Computed properties of CdMg7S5Se3 (P3m1)

This crystal was built from CdZn7S5Se3 (P3m1; itself made from ZnS by substitution) by replacing Zn by Mg.

Method
VASP relaxed the cell in r2SCAN, with PBE PAW potentials (Mg, S, Se, Cd), a 500 eV cutoff, Gaussian smearing of 0.1 eV. That geometry also served for the hybrid HSE06 (VASP). A copy was also relaxed with PBEsol (VASP).

Computing times, on virtual CPUs of a shared Intel Xeon server
Method | k-points | One run
r2SCAN (VASP) | 9×9×1 | not given
r2SCAN (GPAW) | 9×9×1 | 29 min on 8 CPUs
PBEsol (VASP) | 9×9×1 | not given
r2SCAN0 (VASP) | 5×5×1 | not given
HSE06 (VASP) | 8×8×1 | not given
One run is the wall time to compute the 16-atom cell from scratch, at fixed geometry with those k-points, plus any analysis of its bands, orbitals and charges, which differs between methods. HSE06 (VASP) takes its exact exchange from every second k-point along each axis.

The formation energy's elemental references include the S8 molecule.

Structure
The crystal is trigonal, P3m1 (No. 156), with a = 4.095 Å, c = 26.717 Å. Its sites are S 1c (2/3, 1/3, 0.5936), 1b (1/3, 2/3, 0.9736), 1b (1/3, 2/3, 0.3435), 1a (0, 0, 0.8440), 1c (2/3, 1/3, 0.0930); Mg 1a (0, 0, 0.7525), 1a (0, 0, 0.1212), 1c (2/3, 1/3, 0.0012), 1b (1/3, 2/3, 0.2521), 1a (0, 0, 0.3711), 1c (2/3, 1/3, 0.5019), 1b (1/3, 2/3, 0.6218); Se 1a (0, 0, 0.2175), 1a (0, 0, 0.4674), 1b (1/3, 2/3, 0.7180); Cd 1b (1/3, 2/3, 0.8781).

Stability
At 0 K, the machine-learned potential SevenNet-0 finds no imaginary vibration in a supercell of 64 atoms.

Properties
Method | Band gap (eV) | Formation energy (eV/atom) | Volume per atom (Å³) | Harmonic-mean electron mass (m_e)
r2SCAN | 2.85 | −1.470 | 24.26 | 0.319
HSE06 | 3.35 | n/a | n/a | n/a
PBEsol | 2.21 | −1.233 | 24.13 | 0.254

In r2SCAN the gap is direct; the valence edge is mainly Se p and S p; the conduction edge is mainly S s and Cd s. r2SCAN0 typically makes a semiconductor's gap 0.7 eV too wide. The hybrid r2SCAN0 in the program VASP disagrees on the band gap, giving 4.33 eV.